Trigonal MgCoTi2O6 from first principles

MgCoTi2O6 was modelled from CoTiO3 (R-3) by replacing 50% of the Co by Mg in an ordered pattern.

How was it computed?
We optimised the atoms and lattice with plane-wave PBE in Quantum ESPRESSO, keeping the symmetry. We then ran LDA (VASP) on the result. For comparison we relaxed it with the machine-learned potential PET-OMat-S.

Computing times, on virtual CPUs of a shared server
Method | k-points | One run
PBE (Quantum ESPRESSO) | 8×8×8 | 8.3 min on 16 CPUs
LDA (VASP) | 8×8×8 | not given
PET-OMat-S | n/a | under 1 s on 1 CPU
One run is the wall time to compute the 10-atom cell from scratch, at fixed geometry with those k-points, plus any analysis of its bands, orbitals and charges, which differs between methods.

The spins were started parallel, and another order may lie lower.

What does the calculation predict?
Band gap (eV): PBE gives 0.44, LDA gives 0.00
Formation energy (eV/atom): PBE gives −2.508
Spin moment per atom (μB): PBE gives 0.30, LDA gives 0.30
Volume per atom (Å³): PBE gives 10.43, PET-OMat-S gives 10.56
Bulk modulus (GPa): PET-OMat-S gives 164

In PBE the valence edge is mainly Co d; the conduction edge is mainly Co d. In GPAW, PBE gives a band gap of 0.52 eV.

What is known of its stability?
At 0 K, PET-OMat-S finds no imaginary vibration in a supercell of 80 atoms. Its PBE energy of mixing from CoTiO3 and MgTiO3 in the R-3 structure is +5 meV/atom.

Where are the atoms?
The crystal is trigonal (R3). Its primitive cell in extended XYZ format, in Å:
10
Lattice="2.5414 1.4673 4.6604 -2.5414 1.4673 4.6604 0 -2.9345 4.6604" pbc="T T T"
O 1.843 -0.078 5.875
O -0.989 -1.557 5.875
O -0.854 1.635 5.875
O -1.826 0.08 8.108
O 0.982 1.542 8.108
O 0.844 -1.621 8.108
Ti 0 0 2.014
Ti 0 0 11.969
Mg 0 0 4.953
Co 0 0 9.018

Mg has 6 O at 2.06 to 2.17 Å; Ti has 6 O at 1.87 to 2.12 Å; Co has 6 O at 2.04 to 2.17 Å.